Relaxed structures: ZrNb3

Biaxial strain was applied to ZrNb3 in the (001) plane. Positive strain is tensile. Indices refer to the conventional cell of the ordered crystal (Cmmm). On the cubic axes of the simpler crystal in which Zr and Nb aren't told apart, (001) is of the type {110}. The atoms and the rest of the lattice relaxed, so that the only stress is the imposed one.

ZrNb3 (Cmmm), -2.4% biaxial strain in the (001) plane, relaxed in PBEsol (VASP):
{"group": "Cmmm", "cell": {"a": 3.219, "b": 4.664, "c": 9.707}, "sites": [["Nb", "2d", 0, 0, 0.5], ["Nb", "4l", 0, 0.5, 0.2638], ["Zr", "2a", 0, 0, 0]]}

ZrNb3 (Cmmm), -1.2% biaxial strain in the (001) plane, relaxed in PBEsol (VASP):
{"group": "Cmmm", "cell": {"a": 3.258, "b": 4.722, "c": 9.551}, "sites": [["Nb", "2d", 0, 0, 0.5], ["Nb", "4l", 0, 0.5, 0.264], ["Zr", "2a", 0, 0, 0]]}

ZrNb3 (Cmmm), +1.2% biaxial strain in the (001) plane, relaxed in PBEsol (VASP):
{"group": "Cmmm", "cell": {"a": 3.337, "b": 4.836, "c": 9.2}, "sites": [["Nb", "2d", 0, 0, 0.5], ["Nb", "4l", 0, 0.5, 0.2646], ["Zr", "2a", 0, 0, 0]]}

ZrNb3 (Cmmm), +2.4% biaxial strain in the (001) plane, relaxed in PBEsol (VASP):
{"group": "Cmmm", "cell": {"a": 3.377, "b": 4.894, "c": 9.053}, "sites": [["Nb", "2d", 0, 0, 0.5], ["Nb", "4l", 0, 0.5, 0.2645], ["Zr", "2a", 0, 0, 0]]}

ZrNb3 (Cmmm), +2.4% biaxial strain in the (001) plane, other dimensions held, relaxed in PBEsol (VASP):
{"group": "Cmmm", "cell": {"a": 3.377, "b": 4.894, "c": 9.375}, "sites": [["Nb", "2d", 0, 0, 0.5], ["Nb", "4l", 0, 0.5, 0.2668], ["Zr", "2a", 0, 0, 0]]}
